Crystal record: Ge2Bi3SbTe8 (Pm)

The starting structure is that of GeBi2Te4 (R-3m), with 1/4 of the Bi replaced by Sb in one ordered arrangement.

The geometry is from rev-vdW-DF2 (VASP, 500 eV cutoff) under symmetry constraints. Single-point runs followed with the hybrid HSE06@PBE (GPAW) and GLLB-SC (GPAW).

Computing times, on virtual CPUs of a shared server
Method | k-points | One run
rev-vdW-DF2 (VASP) | 4×6×2 | not given
GLLB-SC (GPAW) | 4×6×2 | 95 s on 8 CPUs
r2SCAN+rVV10 (VASP) | 4×6×2 | not given
HSE06@PBE (GPAW) | 2×4×1 | 1.9 min on 4 CPUs
One run is the wall time to compute the 14-atom cell from scratch, at fixed geometry with those k-points, plus any analysis of its bands, orbitals and charges, which differs between methods.

The HSE06@PBE k-mesh misses a band edge, which was reached by a step of 0.27 eV along the rev-vdW-DF2 bands. Spin-orbit coupling is left out of the properties listed below, though the crystal holds Bi and Te.

Property | Method and value
Band gap (eV) | rev-vdW-DF2 gives 0.44, HSE06@PBE gives 0.75, GLLB-SC gives 0.85
Formation energy (eV/atom) | rev-vdW-DF2 gives −0.168
Volume per atom (Å³) | rev-vdW-DF2 gives 32.21
Harmonic-mean electron mass (m_e) | rev-vdW-DF2 gives 0.121
Harmonic-mean hole mass (m_e) | rev-vdW-DF2 gives 0.08

In rev-vdW-DF2 the valence edge is mainly Te p.

The crystal is monoclinic (Pm). Its primitive cell in extended XYZ format, in Å:
14
Lattice="7.5269 0 0.0055 0 4.3425 0 -2.4992 0 13.7935" pbc="T T T"
Ge -0.01 0 0.064
Ge 1.265 2.171 13.781
Sb 2.493 0 3.75
Te 0.059 0 5.483
Te 5.024 0 8.261
Te 0.006 0 12.139
Te 5.005 0 1.68
Te 3.709 2.171 5.455
Te 1.272 2.171 8.293
Te 3.784 2.171 12.159
Te 1.278 2.171 1.698
Bi 2.519 0 10.07
Bi 6.278 2.171 3.729
Bi -1.25 2.171 10.028